Tetragonal Mn5B2P from first principles

The starting structure is Materials Project mp-12633.

Method
VASP relaxed the atoms and the lattice in PBE, with PBE PAW potentials (B, P, Mn_pv), a 520 eV cutoff, Gaussian smearing of 0.1 eV and 7×7×7 k-points along the computed cell's own vectors. The spins are collinear and spin–orbit coupling is left out, so no moment has an orbital part. An atom's moment is the part within a sphere round it, so the atoms' moments needn't add up to the cell's. In a test, such moments on V to Ni lay typically 0.2 to 0.4 μB from measured ordered moments. In a test, a search of spin orders like the one below ended with antiparallel spins for three in four known antiferromagnets, and with parallel ones for seven in eight ferromagnets.

Computing times, on virtual CPUs of a shared server
Method | k-points | Work | Runs | Total CPU time
PBE (VASP) | 7×7×7 | 1 cell of 16 atoms, relaxed | 5 | 4.9 h
A total includes any relaxation, mostly from another method's geometry, and further runs for band edges, spin states, other properties or references, whose cells and meshes can differ.

The PBE formation energy is against the pure elements, each relaxed by the same method, and has no fitted corrections. In a test on known compounds, such values lay typically 0.05 eV per atom from measured enthalpies, and over 0.18 in one case of ten. It doesn't show whether the crystal is stable against other compounds.

Structure
The crystal is tetragonal (I4/mcm). Its 16-atom cell in POSCAR format:
Mn5B2P
1.0
-2.7524 2.7524 5.1402
2.7524 -2.7524 5.1402
2.7524 2.7524 -5.1402
B P Mn
4 2 10
Direct
0.3811 0.8811 0.2623
0.8811 0.6189 0.5
0.1189 0.3811 0.5
0.6189 0.1189 0.7377
0.25 0.25 0
0.75 0.75 0
0.6917 0.1917 0.162
0.9703 0.4703 0.162
0.5 0.5 0
0 0 0
0.0297 0.5297 0.838
0.5297 0.6917 0.5
0.1917 0.0297 0.5
0.4703 0.3083 0.5
0.8083 0.9703 0.5
0.3083 0.8083 0.838

Spin moments in μB, in the same order of atoms:
PBE: −0.12 −0.12 −0.12 −0.12 −0.08 −0.08 1.74 1.74 1.52 1.52 1.74 1.74 1.74 1.74 1.74 1.74

Results
Net spin moment of the 16-atom cell: PBE gives 16.22 μB
Formation energy: PBE gives −0.473 eV/atom
Volume: PBE gives 9.73 Å³ per atom

In PBE the state given has parallel spins, and no gap or one of under 0.1 eV. Its spins started with sizes of 4 μB on Mn. The crystal was first relaxed from a start with parallel spins, and two other patterns of signs were then tried at that geometry. The first state is the one given. The nearest other had antiparallel spins that don't cancel, with a net moment of 4.63 μB for this cell, and lay 88 meV per atom of Mn above it. An order that wasn't tried may lie lower. The relaxation kept the symmetry of the atoms and their starting spins. Any distortions of under 0.02 Å were then averaged out.

Experiment
The measured lattice constant a is 5.53276 Å at 295 K (Ojiyed et al., 2024; one of 2 reports), while PBE gives 5.505 Å. The measured lattice constant c is 10.4747 Å at 295 K (Ojiyed et al., 2024; one of 2 reports), while PBE gives 10.280 Å. The measured saturation moment per atom is 0.6675 μB at 5 K (Ojiyed et al., 2024; it includes the orbital moment), while PBE gives 1.01 μB.